Computed properties of NiTi2O5 (Cmcm)

The starting structure is a calculated one from the Open Quantum Materials Database.

Method
The geometry is from HSE06 (420 eV cutoff) under symmetry constraints. Values from r2SCAN and the machine-learned potential SevenNet-l3i5 follow a separate relaxation.

Computing times, on virtual CPUs of a shared AMD EPYC server
Method | k-points | One run
HSE06 | 8×8×3 | 4 min on 12 CPUs
r2SCAN | 8×8×3 | 2.4 min on 2 CPUs
r2SCAN+rVV10 | 8×8×3 | 2.9 min on 4 CPUs
HISS | 4×4×2 | 3.3 min on 2 CPUs
SevenNet-l3i5 | n/a | 1.3 s on 1 CPU
PBEsol+DMFT (w2dynamics) | 10×10×4 | not given
One run is the wall time to compute the 16-atom cell from scratch, at fixed geometry with those k-points, plus any analysis of its bands, orbitals and charges, which differs between methods. DMFT's k-points and times are for primitive cells, which can have fewer atoms, and one run covers its bands and all the iterations of its loop.

Bulk NiTi2O5 was computed with parallel spins. At its relaxed geometry under PBEsol, one antiparallel start ends within 15 meV per magnetic atom, so the true order is left open.

Structure
The crystal is orthorhombic (Cmcm). Its primitive cell in extended XYZ format, in Å:
16
Lattice="1.8843 -4.7839 0 1.8843 4.7839 0 0 0 9.948" pbc="T T T"
O 1.884 2.657 2.487
O 1.884 -2.657 7.461
O 1.884 -4.342 1.118
O 1.884 4.342 8.83
O 1.884 4.342 6.092
O 1.884 -4.342 3.856
O 1.884 -1.766 0.617
O 1.884 1.766 9.331
O 1.884 1.766 5.591
O 1.884 -1.766 4.357
Ti 1.884 -3.492 5.65
Ti 1.884 3.492 4.298
Ti 1.884 3.492 0.676
Ti 1.884 -3.492 9.272
Ni 1.884 -2.927 2.487
Ni 1.884 2.927 7.461

Properties
Property | Method and value
Band gap (eV) | HSE06 gives 3.23, r2SCAN gives 1.40
Formation energy (eV/atom) | HSE06 gives −2.770, r2SCAN gives −2.764
Spin moment per atom (μB) | HSE06 gives 0.25, r2SCAN gives 0.25
Volume per atom (Å³) | HSE06 gives 11.21, r2SCAN gives 11.22, SevenNet-l3i5 gives 11.59

PBEsol in a DFT program disagrees on the band gap, giving 0.31 eV. The hybrid HISS in a DFT program disagrees on the band gap, giving 4.18 eV. Dynamical mean-field theory (PBEsol+DMFT in w2dynamics; U = 8.9 eV and J = 0.93 eV on Ni d; a static U of 8 eV on O p) describes the paramagnet at 600 K. Such results depend on U and J, and a gap is typically 0.6 eV off. The paramagnet is an insulator, whose states are 62% Ni d just below the gap and 1% just above. It has a gap of about 2.3 eV and unscreened d moments of up to 1.9 μB.

Stability
At 0 K, PBEsol in a DFT program finds no imaginary vibration at the zone centre.